Crystal record: CdPb5S6 (Cmm2)

CdPb5S6 was built from CdSn5O6 (Cmm2; itself made from SnO by substitution) by replacing O by S, then replacing Sn by Pb.

Method
The geometry is from rev-vdW-DF2 (VASP, 450 eV cutoff) under symmetry constraints. Single-point runs followed with the hybrid HSE06@PBE (GPAW) and GLLB-SC (GPAW).

Computing times, on virtual CPUs of a shared server
Method | k-points | One run
rev-vdW-DF2 (VASP) | 4×4×7 | not given
GLLB-SC (GPAW) | 4×4×7 | 5.5 min on 2 CPUs
HSE06@PBE (GPAW) | 2×2×4 | 4.4 min on 4 CPUs
One run is the wall time to compute the 12-atom cell from scratch, at fixed geometry with those k-points, plus any analysis of its bands, orbitals and charges, which differs between methods.

The HSE06@PBE k-mesh misses a band edge, which was reached by a step of 0.32 eV along the rev-vdW-DF2 bands. Spin-orbit coupling is left out of the properties listed below, though the crystal holds Pb. The formation energy's elemental references include the S8 molecule. In GLLB-SC, the valence edge lies off the points of symmetry and was only roughly located, which at times puts the hole mass 10% or more off.

Structure
The crystal is orthorhombic (Cmm2). Its primitive cell in POSCAR format:
CdPb5S6
1.0
3.6438 -10.8144 0
3.6438 10.8144 0
0 0 3.9905
S Cd Pb
6 1 5
Direct
0.8285 0.662 0.1837
0.662 0.8285 0.1837
0.5 0 0.7159
0.338 0.1715 0.1837
0.1715 0.338 0.1837
0 0.5 0.7159
0 0 0.2018
0.5 0.5 0.8071
0.1411 0.8589 0.7017
0.6928 0.3072 0.2106
0.8589 0.1411 0.7017
0.3072 0.6928 0.2106

Cd has 4 S at 2.59 Å.

Properties
Band gap (eV): rev-vdW-DF2 gives 0.23, HSE06@PBE gives 0.62, GLLB-SC gives 1.07
Formation energy (eV/atom): rev-vdW-DF2 gives −0.526
Volume per atom (Å³): rev-vdW-DF2 gives 26.21
Harmonic-mean hole mass (m_e): GLLB-SC gives 0.32